Relaxed structures: Hf3TiC2N2

One point defect at a time was put into Hf3TiC2N2: N-on-C antisite (next to 3 Hf and 3 Ti); Hf vacancy (site 1 of 3); Hf vacancy (site 3 of 3). The perfect cell has 32 atoms. Its lattice was held, and the atoms relaxed.

Hf3TiC2N2 (R3m), relaxed in r2SCAN (VASP):
{"group": "R3m", "cell": {"a": 3.195, "c": 31.176}, "sites": [["C", "3a", 0, 0, 0.1241], ["C", "3a", 0, 0, 0.6277], ["Hf", "3a", 0, 0, 0.2531], ["Hf", "3a", 0, 0, 0.4993], ["Hf", "3a", 0, 0, 0.7478], ["N", "3a", 0, 0, 0.3732], ["N", "3a", 0, 0, 0.8757], ["Ti", "3a", 0, 0, 0.9992]]}

A neutral N-on-C antisite (next to 3 Hf and 3 Ti) in Hf3TiC2N2 (R3m), 32-atom cell, relaxed in r2SCAN (VASP):
{"group": "R3m", "cell": {"a": 6.389, "c": 31.176}, "sites": [["C", "3a", 0, 0, 0.3759], ["C", "9b", 0.0001, 0.5001, 0.3759], ["C", "9b", 0.0002, 0.5001, 0.8724], ["Hf", "3a", 0, 0, 0.0007], ["Hf", "3a", 0, 0, 0.2472], ["Hf", "3a", 0, 0, 0.7523], ["Hf", "9b", 0.0013, 0.5006, 0.2467], ["Hf", "9b", 0.1667, 0.3334, 0.0854], ["Hf", "9b", 0.1668, 0.3336, 0.3341], ["N", "3a", 0, 0, 0.1273], ["N", "3a", 0, 0, 0.6236], ["N", "3a", 0, 0, 0.8734], ["N", "9b", 0.0017, 0.5008, 0.6239], ["N", "9b", 0.1671, 0.3342, 0.4604], ["Ti", "3a", 0, 0, 0.5008], ["Ti", "9b", 0.1696, 0.3392, 0.8342]]}

A neutral N-on-C antisite (next to 3 Hf and 3 Ti) in Hf3TiC2N2 (R3m), 32-atom cell, relaxed in PBEsol (Quantum ESPRESSO):
{"group": "R3m", "cell": {"a": 6.358, "c": 30.991}, "sites": [["C", "3a", 0, 0, 0.624], ["C", "9b", 0.1667, 0.3334, 0.9573], ["C", "9b", 0.1668, 0.3336, 0.4614], ["Hf", "3a", 0, 0, 0.2474], ["Hf", "3a", 0, 0, 0.7528], ["Hf", "3a", 0, 0, 0.9994], ["Hf", "9b", 0.0003, 0.5001, 0.9994], ["Hf", "9b", 0.1667, 0.3334, 0.5809], ["Hf", "9b", 0.1671, 0.3342, 0.0867], ["N", "3a", 0, 0, 0.1273], ["N", "3a", 0, 0, 0.3765], ["N", "3a", 0, 0, 0.8722], ["N", "9b", 0.0008, 0.5004, 0.8724], ["N", "9b", 0.1674, 0.3348, 0.7095], ["Ti", "3a", 0, 0, 0.4995], ["Ti", "9b", 0.0046, 0.5023, 0.4993]]}

A neutral Hf vacancy (site 1 of 3) in Hf3TiC2N2 (R3m), 32-atom cell, relaxed in r2SCAN (VASP):
{"group": "R3m", "cell": {"a": 6.389, "c": 31.176}, "sites": [["C", "3a", 0, 0, 0.3718], ["C", "3a", 0, 0, 0.8763], ["C", "9b", 0.0017, 0.5009, 0.3728], ["C", "9b", 0.1715, 0.3431, 0.2074], ["Hf", "3a", 0, 0, 0.5005], ["Hf", "3a", 0, 0, 0.7469], ["Hf", "9b", 0.0001, 0.5, 0.7468], ["Hf", "9b", 0.0009, 0.5005, 0.2526], ["Hf", "9b", 0.17, 0.34, 0.8365], ["N", "3a", 0, 0, 0.1247], ["N", "3a", 0, 0, 0.6259], ["N", "9b", 0.0172, 0.5086, 0.6294], ["N", "9b", 0.1673, 0.3346, 0.4566], ["Ti", "3a", 0, 0, 0.0001], ["Ti", "9b", 0.011, 0.5055, 0.9984]]}

A neutral Hf vacancy (site 1 of 3) in Hf3TiC2N2 (R3m), 32-atom cell, relaxed in PBEsol (Quantum ESPRESSO):
{"group": "R3m", "cell": {"a": 6.358, "c": 30.991}, "sites": [["C", "3a", 0, 0, 0.1236], ["C", "3a", 0, 0, 0.6286], ["C", "9b", 0.0083, 0.5042, 0.1255], ["C", "9b", 0.1675, 0.335, 0.9611], ["Hf", "3a", 0, 0, 0.2531], ["Hf", "3a", 0, 0, 0.4996], ["Hf", "9b", 0.0057, 0.5029, 0.4972], ["Hf", "9b", 0.1667, 0.3335, 0.5865], ["Hf", "9b", 0.167, 0.3341, 0.0806], ["N", "3a", 0, 0, 0.3735], ["N", "3a", 0, 0, 0.8755], ["N", "9b", 0.001, 0.5005, 0.8767], ["N", "9b", 0.1741, 0.3482, 0.7037], ["Ti", "3a", 0, 0, 0.9998], ["Ti", "9b", 0.1719, 0.3439, 0.335]]}

A neutral Hf vacancy (site 3 of 3) in Hf3TiC2N2 (R3m), 32-atom cell, relaxed in r2SCAN (VASP):
{"group": "R3m", "cell": {"a": 6.389, "c": 31.176}, "sites": [["C", "3a", 0, 0, 0.3728], ["C", "3a", 0, 0, 0.8753], ["C", "9b", 0.0028, 0.5014, 0.8762], ["C", "9b", 0.1719, 0.3438, 0.704], ["Hf", "3a", 0, 0, 0.2523], ["Hf", "3a", 0, 0, 0.5009], ["Hf", "9b", 0.0058, 0.5029, 0.4982], ["Hf", "9b", 0.1669, 0.3338, 0.5852], ["Hf", "9b", 0.1675, 0.3349, 0.0808], ["N", "3a", 0, 0, 0.1236], ["N", "3a", 0, 0, 0.6276], ["N", "9b", 0.0008, 0.5004, 0.6257], ["N", "9b", 0.0149, 0.5075, 0.1268], ["Ti", "3a", 0, 0, 0.0007], ["Ti", "9b", 0.1727, 0.3455, 0.3363]]}

A neutral Hf vacancy (site 3 of 3) in Hf3TiC2N2 (R3m), 32-atom cell, relaxed in PBEsol (Quantum ESPRESSO):
{"group": "R3m", "cell": {"a": 6.358, "c": 30.991}, "sites": [["C", "3a", 0, 0, 0.1245], ["C", "3a", 0, 0, 0.6277], ["C", "9b", 0.0085, 0.5042, 0.6295], ["C", "9b", 0.1681, 0.3362, 0.457], ["Hf", "3a", 0, 0, 0.4991], ["Hf", "3a", 0, 0, 0.7474], ["Hf", "9b", 0.0004, 0.5002, 0.7478], ["Hf", "9b", 0.0018, 0.5009, 0.2525], ["Hf", "9b", 0.1693, 0.3386, 0.8351], ["N", "3a", 0, 0, 0.372], ["N", "3a", 0, 0, 0.8765], ["N", "9b", 0.1671, 0.3342, 0.7069], ["N", "9b", 0.1735, 0.3471, 0.207], ["Ti", "3a", 0, 0, 0.9995], ["Ti", "9b", 0.0113, 0.5057, 0.9974]]}
